Orthorhombic TiNb5N6 from first principles

This crystal was modelled from HfNb5N6 (Cmmm; itself made from NbN by substitution) by replacing Hf by Ti.

Method
r2SCAN: meta-GGA DFT (VASP), gave the structure
PBE: plane-wave DFT (Quantum ESPRESSO), relaxed for itself
PET-OMAD-S: machine-learned potential, relaxed for itself

Computing times, on virtual CPUs of a shared server
Method | k-points | One run
r2SCAN (VASP) | 8×8×7 | not given
r2SCAN (GPAW) | 8×8×7 | 13 min on 8 CPUs
PBE (Quantum ESPRESSO) | 8×8×7 | not given
SCAN (VASP) | 8×8×7 | not given
PET-OMAD-S | n/a | under 1 s on 1 CPU
One run is the wall time to compute the 12-atom cell from scratch, at fixed geometry with those k-points, plus any analysis of its bands, orbitals and charges, which differs between methods.

A machine-learned potential finds that this structure, once disturbed, distorts and gains at least 27 meV per atom. The density of states is a broadened average over interpolated bands, and can be 20% or more from the value at the Fermi level itself.

Structure
{"space_group": "Cmmm (No. 65)", "abc_angstrom": [4.365, 13.187, 4.4], "angles": [90, 90, 90], "sites": [["N", "2a", 0, 0, 0], ["N", "4i", 0, 0.3414, 0], ["N", "2c", 0, 0.5, 0.5], ["N", "4j", 0, 0.1651, 0.5], ["Nb", "4j", 0, 0.3325, 0.5], ["Nb", "2d", 0, 0, 0.5], ["Nb", "4i", 0, 0.1731, 0], ["Ti", "2b", 0, 0.5, 0]]}

Properties
Property | r2SCAN | PBE | PET-OMAD-S
Formation energy (eV/atom) | −1.298 | −1.121 | −1.316
Volume per atom (Å³) | 10.55 | 10.60 | 10.34
Density of states within 0.4 eV of E_F (states/eV per atom) | 0.45 | 0.48 | n/a

It has no band gap in r2SCAN, and the states at the Fermi level are mainly Nb d.

Stability
At 0 K, PET-OMAD-S finds it unstable, with imaginary vibration at the zone centre (down to 252i cm⁻¹).